Relaxed structures: KPd2O3

In KPd2O3, one K atom in 8 was replaced by Na, Sr or Ba. All runs used one cell of 48 atoms, in which the atoms and the lattice relaxed.

Na substituting for K in KPd2O3 (R-3m), 1 in 8, relaxed in r2SCAN:
{"group": "R3m", "cell": {"a": 12.242, "c": 18.197}, "sites": [["K", "3a", 0, 0, 0.1699], ["K", "9b", 0.0016, 0.5008, 0.171], ["K", "9b", 0.0019, 0.5009, 0.8297], ["Na", "3a", 0, 0, 0.8251], ["O", "9b", 0.0828, 0.1656, 0.0527], ["O", "9b", 0.0839, 0.1677, 0.2793], ["O", "9b", 0.1648, 0.0824, 0.7251], ["O", "9b", 0.1654, 0.0827, 0.9413], ["O", "18c", 0.0825, 0.415, 0.0553], ["O", "18c", 0.0852, 0.4179, 0.2793], ["Pd", "3a", 0, 0, 0.9969], ["Pd", "9b", 0.083, 0.1661, 0.6688], ["Pd", "9b", 0.1671, 0.3343, 0.3348], ["Pd", "9b", 0.1674, 0.0837, 0.3339], ["Pd", "18c", 0.084, 0.4169, 0.6652]]}

Na substituting for K in KPd2O3 (R-3m), 1 in 8, relaxed in PBEsol:
{"group": "R3m", "cell": {"a": 12.216, "c": 18.049}, "sites": [["K", "3a", 0, 0, 0.1701], ["K", "9b", 0.0008, 0.5004, 0.1711], ["K", "9b", 0.0015, 0.5008, 0.8295], ["Na", "3a", 0, 0, 0.8248], ["O", "9b", 0.0832, 0.1663, 0.0527], ["O", "9b", 0.0835, 0.1669, 0.2795], ["O", "9b", 0.1642, 0.0821, 0.7245], ["O", "9b", 0.1663, 0.0831, 0.9421], ["O", "18c", 0.0002, 0.2487, 0.6128], ["O", "18c", 0.0829, 0.4148, 0.055], ["Pd", "3a", 0, 0, 0.9972], ["Pd", "9b", 0.0831, 0.1662, 0.6685], ["Pd", "9b", 0.1671, 0.3342, 0.3346], ["Pd", "9b", 0.1673, 0.0837, 0.3338], ["Pd", "18c", 0.0839, 0.4168, 0.6654]]}
